Magnetic moments of DyGdPt (Pnma)

The starting structure is that of Dy2Au (Pnma), with the Dy on one of its sites replaced by Gd, and Au replaced by Pt.

VASP relaxed the atoms and the lattice in PBE+U, with PBE PAW potentials (Gd, Dy_3, Pt), a 520 eV cutoff, Gaussian smearing of 0.1 eV, U = 6 eV on Gd f and 4×6×3 k-points along the computed cell's own vectors. The spins are collinear and spin–orbit coupling is left out, so no moment has an orbital part. An atom's moment is the part within a sphere round it, so the atoms' moments needn't add up to the cell's. In a test, a search of spin orders like the one below ended with antiparallel spins for three in four known antiferromagnets, and with parallel ones for seven in eight ferromagnets.

Computing times, on virtual CPUs of a shared Intel Xeon server
Method | k-points | Work | Runs | Total CPU time
PBE+U (VASP) | 4×6×3 | 1 cell of 12 atoms, relaxed | 5 | 23 h
A total includes any relaxation, mostly from another method's geometry, and further runs for band edges, spin states, other properties or references, whose cells and meshes can differ.

The 4f electrons of Dy are frozen in the core, as in Dy³⁺, so no computed moment includes theirs. By Hund's rules the free ion has 10 μB, from spin and orbit together, and a crystal's field can lower that. The PBE+U formation energy is against the pure elements, each relaxed by the same method, and has no fitted corrections. In a test on known compounds, such values lay typically 0.05 eV per atom from measured enthalpies, and over 0.18 in one case of ten. It doesn't show whether the crystal is stable against other compounds.

The crystal is orthorhombic (Pnma). Its 12-atom cell in fractional coordinates:
a, b, c = 7.201, 4.801, 8.931 Å; α, β, γ = 90°, 90°, 90°
Gd 0.3558 0.25 0.4159
Gd 0.8558 0.25 0.0841
Gd 0.6442 0.75 0.5841
Gd 0.1442 0.75 0.9159
Dy 0.9926 0.25 0.6643
Dy 0.4926 0.25 0.8357
Dy 0.0074 0.75 0.3357
Dy 0.5074 0.75 0.1643
Pt 0.7637 0.25 0.4079
Pt 0.2637 0.25 0.0921
Pt 0.2363 0.75 0.5921
Pt 0.7363 0.75 0.9079

Spin moments in μB, without the 4f electrons of Dy, in the same order of atoms:
PBE+U: 6.96 6.96 6.96 6.96 0.09 0.09 0.09 0.09 −0.02 −0.02 −0.02 −0.02

Net spin moment of the 12-atom cell, without the 4f electrons of Dy: PBE+U gives 29.87 μB
Formation energy: PBE+U gives −0.882 eV/atom
Volume: PBE+U gives 25.73 Å³ per atom

In PBE+U the state given has parallel spins, and no gap or one of under 0.1 eV. Its spins started with sizes of 7 μB on Gd. The crystal was first relaxed from a start with parallel spins, and two other patterns of signs were then tried at that geometry. The first state is the one given. The nearest other had antiparallel spins that cancel, and lay 1 meV per atom of Gd above it. So small a difference leaves the true order open. The relaxation kept the symmetry of the atoms and their starting spins. Any distortions of under 0.02 Å were then averaged out.